Relaxed structures: TiNiSi2

A uniaxial stress strained TiNiSi2 along [001]. Positive strain is tensile. The atoms and the rest of the lattice relaxed, so that the only stress is the imposed one.

TiNiSi2 (P4/mmm), +1% uniaxial strain along [001], relaxed in PBEsol (VASP):
{"group": "P4/mmm", "cell": {"a": 3.762, "c": 3.529}, "sites": [["Ni", "1b", 0, 0, 0.5], ["Si", "2f", 0, 0.5, 0], ["Ti", "1d", 0.5, 0.5, 0.5]]}

TiNiSi2 (P4/mmm), +2% uniaxial strain along [001], relaxed in PBEsol (VASP):
{"group": "P4/mmm", "cell": {"a": 3.751, "c": 3.564}, "sites": [["Ni", "1b", 0, 0, 0.5], ["Si", "2f", 0, 0.5, 0], ["Ti", "1d", 0.5, 0.5, 0.5]]}

TiNiSi2 (P4/mmm), +3% uniaxial strain along [001], relaxed in PBEsol (VASP):
{"group": "P4/mmm", "cell": {"a": 3.741, "c": 3.599}, "sites": [["Ni", "1b", 0, 0, 0.5], ["Si", "2f", 0, 0.5, 0], ["Ti", "1d", 0.5, 0.5, 0.5]]}

TiNiSi2 (P4/mmm), +3% uniaxial strain along [001], other dimensions held, relaxed in PBEsol (VASP):
{"group": "P4/mmm", "cell": {"a": 3.773, "c": 3.599}, "sites": [["Ni", "1b", 0, 0, 0.5], ["Si", "2f", 0, 0.5, 0], ["Ti", "1d", 0.5, 0.5, 0.5]]}
